Relaxed structures: Al2Cu

The amount of V in Al2Cu was varied, by putting it in place of one Cu atom in cells of 48, 24 and 12 atoms. In each cell the atoms and the lattice relaxed.

Al2Cu (I4/mcm), relaxed in WC (GPAW):
{"group": "I4/mcm", "cell": {"a": 6.011, "c": 4.846}, "sites": [["Al", "8h", 0.159, 0.341, 0.5], ["Cu", "4a", 0, 0, 0.25]]}

V substituting for Cu in Al2Cu (I4/mcm), 6.25% V, relaxed in r2SCAN (our DFT code):
{"group": "I422", "cell": {"a": 12.083, "c": 9.544}, "sites": [["Al", "16k", 0.0791, 0.1701, 0.6252], ["Al", "16k", 0.0792, 0.328, 0.3728], ["Al", "16k", 0.0802, 0.3308, 0.8736], ["Al", "16k", 0.0812, 0.1739, 0.1226], ["Cu", "2b", 0, 0, 0.5], ["Cu", "4c", 0, 0.5, 0], ["Cu", "4d", 0, 0.5, 0.25], ["Cu", "4e", 0, 0, 0.2506], ["Cu", "8g", 0.2473, 0.2473, 0.5], ["Cu", "8j", 0.2493, 0.2507, 0.75], ["V", "2a", 0, 0, 0]]}

V substituting for Cu in Al2Cu (I4/mcm), 6.25% V, relaxed in PBEsol (our DFT code):
{"group": "I422", "cell": {"a": 12.08, "c": 9.574}, "sites": [["Al", "16k", 0.0791, 0.3281, 0.3728], ["Al", "16k", 0.0792, 0.1702, 0.6251], ["Al", "16k", 0.0799, 0.3305, 0.8736], ["Al", "16k", 0.0808, 0.1733, 0.1226], ["Cu", "2b", 0, 0, 0.5], ["Cu", "4c", 0, 0.5, 0], ["Cu", "4d", 0, 0.5, 0.25], ["Cu", "4e", 0, 0, 0.2512], ["Cu", "8g", 0.2474, 0.2474, 0.5], ["Cu", "8j", 0.2495, 0.2505, 0.75], ["V", "2a", 0, 0, 0]]}

V substituting for Cu in Al2Cu (I4/mcm), 6.25% V, relaxed in HSE06 (our DFT code):
{"group": "I422", "cell": {"a": 12.19, "c": 9.602}, "sites": [["Al", "16k", 0.0786, 0.1707, 0.6259], ["Al", "16k", 0.0787, 0.3274, 0.372], ["Al", "16k", 0.0795, 0.1734, 0.1204], ["Al", "16k", 0.0796, 0.3303, 0.8732], ["Cu", "2b", 0, 0, 0.5], ["Cu", "4c", 0, 0.5, 0], ["Cu", "4d", 0, 0.5, 0.25], ["Cu", "4e", 0, 0, 0.2505], ["Cu", "8g", 0.2471, 0.2471, 0.5], ["Cu", "8j", 0.2497, 0.2503, 0.75], ["V", "2a", 0, 0, 0]]}

V substituting for Cu in Al2Cu (I4/mcm), 12.5% V, relaxed in r2SCAN (our DFT code):
{"group": "I422", "cell": {"a": 8.545, "c": 9.613}, "sites": [["Al", "16k", 0.0847, 0.2511, 0.372], ["Al", "16k", 0.0968, 0.2535, 0.876], ["Cu", "2b", 0, 0, 0.5], ["Cu", "4c", 0, 0.5, 0], ["Cu", "4d", 0, 0.5, 0.25], ["Cu", "4e", 0, 0, 0.2501], ["V", "2a", 0, 0, 0]]}

V substituting for Cu in Al2Cu (I4/mcm), 12.5% V, relaxed in PBEsol (our DFT code):
{"group": "I422", "cell": {"a": 8.542, "c": 9.635}, "sites": [["Al", "16k", 0.0858, 0.2514, 0.3724], ["Al", "16k", 0.0958, 0.2526, 0.8761], ["Cu", "2b", 0, 0, 0.5], ["Cu", "4c", 0, 0.5, 0], ["Cu", "4d", 0, 0.5, 0.25], ["Cu", "4e", 0, 0, 0.2509], ["V", "2a", 0, 0, 0]]}

V substituting for Cu in Al2Cu (I4/mcm), 12.5% V, relaxed in HSE06 (our DFT code):
{"group": "I422", "cell": {"a": 8.605, "c": 9.684}, "sites": [["Al", "16k", 0.0858, 0.2517, 0.3716], ["Al", "16k", 0.0968, 0.2517, 0.8768], ["Cu", "2b", 0, 0, 0.5], ["Cu", "4c", 0, 0.5, 0], ["Cu", "4d", 0, 0.5, 0.25], ["Cu", "4e", 0, 0, 0.2503], ["V", "2a", 0, 0, 0]]}

V substituting for Cu in Al2Cu (I4/mcm), 25% V, relaxed in r2SCAN (our DFT code):
{"group": "P422", "cell": {"a": 6.024, "c": 4.917}, "sites": [["Al", "8p", 0.1642, 0.341, 0.7539], ["Cu", "1a", 0, 0, 0], ["Cu", "1c", 0.5, 0.5, 0], ["Cu", "1d", 0.5, 0.5, 0.5], ["V", "1b", 0, 0, 0.5]]}

V substituting for Cu in Al2Cu (I4/mcm), 25% V, relaxed in PBEsol (our DFT code):
{"group": "P422", "cell": {"a": 6.016, "c": 4.934}, "sites": [["Al", "8p", 0.1639, 0.3403, 0.7534], ["Cu", "1a", 0, 0, 0], ["Cu", "1c", 0.5, 0.5, 0], ["Cu", "1d", 0.5, 0.5, 0.5], ["V", "1b", 0, 0, 0.5]]}

V substituting for Cu in Al2Cu (I4/mcm), 25% V, relaxed in WC (GPAW):
{"group": "P422", "cell": {"a": 6.028, "c": 4.961}, "sites": [["Al", "8p", 0.1644, 0.3402, 0.7535], ["Cu", "1a", 0, 0, 0], ["Cu", "1c", 0.5, 0.5, 0], ["Cu", "1d", 0.5, 0.5, 0.5], ["V", "1b", 0, 0, 0.5]]}

V substituting for Cu in Al2Cu (I4/mcm), 25% V, relaxed in LAK (VASP):
{"group": "P422", "cell": {"a": 6.071, "c": 4.923}, "sites": [["Al", "8p", 0.1623, 0.3436, 0.7559], ["Cu", "1a", 0, 0, 0], ["Cu", "1c", 0.5, 0.5, 0], ["Cu", "1d", 0.5, 0.5, 0.5], ["V", "1b", 0, 0, 0.5]]}

V substituting for Cu in Al2Cu (I4/mcm), 25% V, relaxed in HSE06 (our DFT code):
{"group": "P422", "cell": {"a": 6.046, "c": 4.992}, "sites": [["Al", "8p", 0.1667, 0.3356, 0.7473], ["Cu", "1a", 0, 0, 0], ["Cu", "1c", 0.5, 0.5, 0], ["Cu", "1d", 0.5, 0.5, 0.5], ["V", "1b", 0, 0, 0.5]]}
